Relaxed structures: Pb2BiTaO6

In Pb2BiTaO6, every Pb atom was replaced by Sn or Ba. Each began in the structure of Pb2BiTaO6, and the atoms and the lattice relaxed within its symmetry.

Sn2BiTaO6 (P4/mmm), held on the lattice of Pb2BiTaO6, relaxed in PBEsol:
{"group": "P4/mmm", "cell": {"a": 4.21, "c": 8.461}, "sites": [["Bi", "1c", 0.5, 0.5, 0], ["O", "2e", 0, 0.5, 0.5], ["O", "2f", 0, 0.5, 0], ["O", "2h", 0.5, 0.5, 0.2723], ["Sn", "2g", 0, 0, 0.2452], ["Ta", "1d", 0.5, 0.5, 0.5]]}
